Crystal record: RbIn4I5 (I4/m)

The starting structure is a calculated one from the Alexandria database (agm006126109).

We optimised the atoms and lattice with plane-wave HSE06 in our DFT code, keeping the symmetry. For comparison we relaxed it with r2SCAN (our DFT code) and the hybrid PBE0+SOC (our DFT code).

Computing times, on virtual CPUs of a shared AMD EPYC server
Method | k-points | One run
HSE06 (our DFT code) | 4×4×4 | 42 s on 6 CPUs
r2SCAN (our DFT code) | 4×4×4 | 57 s on 1 CPU
r2SCAN+rVV10 (our DFT code) | 4×4×4 | 38 s on 1 CPU
mTASK (VASP) | 4×4×4 | not given
PBE0+SOC (our DFT code) | 2×2×2 | 1.8 min on 4 CPUs
One run is the wall time to compute the 10-atom cell from scratch, at fixed geometry with those k-points, plus any analysis of its bands, orbitals and charges, which differs between methods. Semilocal runs correct the energies, forces and stresses of PBE0+SOC (our DFT code) for a coarse k-mesh, and a single run's time leaves them out.

The formation energy's elemental references include the I2 molecule. PBE0 is a global hybrid on PBE. PBE0 typically makes a semiconductor's gap 0.5 eV too wide.

The crystal is tetragonal (I4/m). Its primitive cell in POSCAR format:
RbIn4I5
1.0
-5.63 5.63 -3.5625
5.63 -5.63 -3.5625
-5.63 -5.63 3.5625
Rb In I
1 4 5
Direct
0 0 0
0.1993 0.398 0.5973
0.8007 0.602 0.4027
0.602 0.1993 0.8014
0.398 0.8007 0.1986
0.5 0.5 0
0.1003 0.69 0.7903
0.8997 0.31 0.2097
0.31 0.1003 0.4103
0.69 0.8997 0.5897

Property | HSE06 | r2SCAN | PBE0+SOC
Band gap (eV) | 2.41 | 2.02 | 2.99
Formation energy (eV/atom) | −0.797 | −0.862 | n/a
Volume per atom (Å³) | 45.17 | 44.15 | 45.05
Bulk modulus (GPa) | n/a | n/a | 13
Harmonic-mean electron mass (m_e) | n/a | 0.396 | n/a
Harmonic-mean hole mass (m_e) | n/a | 0.53 | n/a

In HSE06 the gap is direct. LDA in the program VASP disagrees on the volume per atom, giving 38.98 Å³. Local-orbital PBEsol in the program SIESTA disagrees on the volume per atom, giving 40.85 Å³.

At 0 K, HSE06 finds no imaginary vibration at the zone centre, though PBEsol in our DFT code finds a vibration that is very soft or unstable.